BaAu2O2 (I41/amd)

This crystal was modelled from BaCu2O2 (I41/amd) by replacing Cu by Au.

Method
We optimised the atoms and lattice with plane-wave r2SCAN in VASP, keeping the symmetry. We then ran the hybrid HSE06 (VASP) on the result. For comparison we relaxed it with PBEsol (Quantum ESPRESSO) and the machine-learned potential MACE-MPA-0.

Computing times, on virtual CPUs of a shared Intel Xeon server
Method | k-points | One run
r2SCAN (VASP) | 6×6×6 | not given
r2SCAN (GPAW) | 6×6×6 | not given
PBEsol (Quantum ESPRESSO) | 6×6×6 | 1.9 min on 6 CPUs
rSCAN (Quantum ESPRESSO) | 6×6×6 | 6.8 min on 16 CPUs
HSE06 (VASP) | 4×4×4 | not given
MACE-MPA-0 | n/a | under 1 s on 1 CPU
One run is the wall time to compute the 10-atom cell from scratch, at fixed geometry with those k-points, plus any analysis of its bands, orbitals and charges, which differs between methods.

Structure
The crystal is tetragonal (I41/amd). Its primitive cell in fractional coordinates:
a, b, c = 6.8, 6.8, 6.8 Å; α, β, γ = 127.61°, 127.61°, 77.25°
O 0.7545 0.7545 0
O 0.5045 0.0045 0.5
O 0.9955 0.4955 0.5
O 0.2455 0.2455 0
Au 0.375 0.625 0.25
Au 0.875 0.625 0.25
Au 0.375 0.125 0.75
Au 0.375 0.625 0.75
Ba 0 0 0
Ba 0.75 0.25 0.5

Ba has 6 O at 2.61 to 3.00 Å.

Stability
At 0 K, local-orbital WC in the program SIESTA finds no imaginary vibration at the zone centre, though MACE-MPA-0 finds a vibration that is very soft or unstable.

Properties
Band gap (eV): r2SCAN gives 1.98, HSE06 gives 2.69, PBEsol gives 1.48
Formation energy (eV/atom): r2SCAN gives −1.306, PBEsol gives −1.134, MACE-MPA-0 gives −1.210
Volume per atom (Å³): r2SCAN gives 19.14, PBEsol gives 18.62, MACE-MPA-0 gives 19.32
Harmonic-mean electron mass (m_e): r2SCAN gives 0.345, PBEsol gives 0.315
Harmonic-mean hole mass (m_e): r2SCAN gives 0.47, PBEsol gives 0.36
Highest TO phonon at Γ (cm⁻¹): MACE-MPA-0 gives 498

In r2SCAN the gap is direct; the valence edge is mainly Au d; the conduction edge is mainly Ba d and Au p.